Relaxed structures: B5P3As2

In B5P3As2, every P atom was replaced by N or Sb. Each began in the structure of B5P3As2, and the atoms and the lattice relaxed within its symmetry.

B5Sb3As2 (Imm2), relaxed in PBEsol (VASP):
{"group": "Imm2", "cell": {"a": 3.574, "b": 17.914, "c": 5.042}, "sites": [["As", "4d", 0, 0.2035, 0.2442], ["B", "2b", 0, 0.5, 0.0155], ["B", "4d", 0, 0.1073, 0.017], ["B", "4d", 0, 0.2929, 0.9777], ["Sb", "2a", 0, 0, 0.2539], ["Sb", "4d", 0, 0.3941, 0.2514]]}
